Monoclinic MgVAsO6 from first principles

MgVAsO6 was derived from MgV2O6 (C2/m) by replacing 50% of the V by As in an ordered pattern.

How was it computed?
VASP relaxed the cell in PBEsol, with PBE PAW potentials (O, Mg, V_sv, As), a 520 eV cutoff, Gaussian smearing of 0.02 eV. That geometry also served for the hybrid HSE06 (VASP). A copy was also relaxed with the machine-learned potential PET-OMat-S.

Computing times, on virtual CPUs of a shared Intel Xeon server
Method | k-points | One run
PBEsol (VASP) | 8×8×4 | 2.6 min on 1 CPU
SCAN (VASP) | 8×8×4 | 3.7 min on 2 CPUs
HSE06 (VASP) | 5×5×2 | 5.6 min on 8 CPUs
PET-OMat-S | n/a | under 1 s on 1 CPU
One run is the wall time to compute the 9-atom cell from scratch, at fixed geometry with those k-points, plus any analysis of its bands, orbitals and charges, which differs between methods.

A machine-learned potential finds that this structure, once disturbed, distorts and gains at least 6 meV per atom.

Where are the atoms?
The crystal is monoclinic (Cm). Its primitive cell in JSON:
{"lattice_angstrom": [[4.8154, -1.8027, 0.1657], [4.8154, 1.8027, 0.1657], [-1.6777, 0.0, 6.3916]], "species": ["O", "O", "O", "O", "O", "O", "Mg", "As", "V"], "fractional": [[0.2513, 0.2513, 0.8837], [0.7387, 0.7387, 0.0827], [0.0785, 0.0785, 0.254], [0.6262, 0.6262, 0.609], [0.9332, 0.9332, 0.775], [0.3627, 0.3627, 0.3806], [0.0125, 0.0125, 0.5257], [0.7686, 0.7686, 0.8135], [0.2284, 0.2284, 0.1757]]}

What is known of its stability?
At 0 K, PBEsol finds it unstable against strain.

What does the calculation predict?
Property | Method and value
Band gap (eV) | PBEsol gives 2.19, HSE06 gives 3.86
Formation energy (eV/atom) | PBEsol gives −2.047
Volume per atom (Å³) | PBEsol gives 12.44, PET-OMat-S gives 13.21
Mean static permittivity | PBEsol gives 12.6

In PBEsol the gap is nearly direct; the valence edge is mainly O p; the conduction edge is mainly V d. Local-orbital LDA in the program CP2K has no result, as its relaxation didn't settle in 14 steps.